Relaxed structures: CdZn3S3Se

In CdZn3S3Se, every Cd atom was replaced by Be, Mg or Hg. Each began in the structure of CdZn3S3Se, and the atoms and the lattice relaxed within its symmetry.

CdZn3S3Se (R3m), relaxed in r2SCAN (our DFT code):
{"group": "R3m", "cell": {"a": 7.902, "c": 9.631}, "sites": [["Cd", "3a", 0, 0, 0.9932], ["S", "9b", 0.017, 0.5085, 0.2466], ["Se", "3a", 0, 0, 0.2619], ["Zn", "9b", 0.1709, 0.3417, 0.3351]]}

CdZn3S3Se (R3m), relaxed in SOGGA (VASP):
{"group": "R3m", "cell": {"a": 7.826, "c": 9.536}, "sites": [["Cd", "3a", 0, 0, 0.993], ["S", "9b", 0.017, 0.5085, 0.2465], ["Se", "3a", 0, 0, 0.2622], ["Zn", "9b", 0.1711, 0.3422, 0.3351]]}

BeZn3S3Se (R3m), relaxed in r2SCAN (our DFT code):
{"group": "R3m", "cell": {"a": 7.526, "c": 9.258}, "sites": [["Be", "3a", 0, 0, 0.9928], ["S", "9b", 0.1763, 0.3526, 0.5876], ["Se", "3a", 0, 0, 0.236], ["Zn", "9b", 0.1707, 0.3413, 0.3361]]}

BeZn3S3Se (R3m), relaxed in SOGGA (VASP):
{"group": "R3m", "cell": {"a": 7.458, "c": 9.177}, "sites": [["Be", "3a", 0, 0, 0.9926], ["S", "9b", 0.1764, 0.3529, 0.5877], ["Se", "3a", 0, 0, 0.2354], ["Zn", "9b", 0.1709, 0.3419, 0.3363]]}

MgZn3S3Se (R3m), relaxed in r2SCAN (our DFT code):
{"group": "R3m", "cell": {"a": 7.826, "c": 9.548}, "sites": [["Mg", "3a", 0, 0, 0.9917], ["S", "9b", 0.0092, 0.5046, 0.2489], ["Se", "3a", 0, 0, 0.2552], ["Zn", "9b", 0.1705, 0.3409, 0.3355]]}

MgZn3S3Se (R3m), relaxed in PBEsol (our DFT code):
{"group": "R3m", "cell": {"a": 7.791, "c": 9.492}, "sites": [["Mg", "3a", 0, 0, 0.9909], ["S", "9b", 0.0107, 0.5053, 0.2488], ["Se", "3a", 0, 0, 0.2556], ["Zn", "9b", 0.1705, 0.3409, 0.3357]]}

MgZn3S3Se (R3m), relaxed in SOGGA (VASP):
{"group": "R3m", "cell": {"a": 7.769, "c": 9.463}, "sites": [["Mg", "3a", 0, 0, 0.9907], ["S", "9b", 0.0109, 0.5054, 0.2488], ["Se", "3a", 0, 0, 0.2558], ["Zn", "9b", 0.1706, 0.3413, 0.3357]]}

HgZn3S3Se (R3m), relaxed in PBEsol (our DFT code):
{"group": "R3m", "cell": {"a": 7.863, "c": 9.585}, "sites": [["Hg", "3a", 0, 0, 0.9948], ["S", "9b", 0.0182, 0.5091, 0.2455], ["Se", "3a", 0, 0, 0.2646], ["Zn", "9b", 0.1715, 0.3431, 0.3347]]}

HgZn3S3Se (R3m), relaxed in SOGGA (VASP):
{"group": "R3m", "cell": {"a": 7.84, "c": 9.555}, "sites": [["Hg", "3a", 0, 0, 0.995], ["S", "9b", 0.0182, 0.5091, 0.2454], ["Se", "3a", 0, 0, 0.265], ["Zn", "9b", 0.1717, 0.3434, 0.3346]]}

MgZn3S3Se (R3m), held on the lattice of CdZn3S3Se, relaxed in r2SCAN (our DFT code):
{"group": "R3m", "cell": {"a": 7.902, "c": 9.631}, "sites": [["Mg", "3a", 0, 0, 0.9919], ["S", "9b", 0.0092, 0.5046, 0.2489], ["Se", "3a", 0, 0, 0.2555], ["Zn", "9b", 0.1705, 0.3409, 0.3353]]}

MgZn3S3Se (R3m), held on the lattice of CdZn3S3Se, relaxed in PBEsol (our DFT code):
{"group": "R3m", "cell": {"a": 7.847, "c": 9.566}, "sites": [["Mg", "3a", 0, 0, 0.9913], ["S", "9b", 0.0106, 0.5053, 0.2487], ["Se", "3a", 0, 0, 0.256], ["Zn", "9b", 0.1705, 0.341, 0.3356]]}

MgZn3S3Se (R3m), held on the lattice of CdZn3S3Se, relaxed in SOGGA (VASP):
{"group": "R3m", "cell": {"a": 7.827, "c": 9.536}, "sites": [["Mg", "3a", 0, 0, 0.9908], ["S", "9b", 0.011, 0.5055, 0.2488], ["Se", "3a", 0, 0, 0.2559], ["Zn", "9b", 0.1704, 0.3409, 0.3357]]}
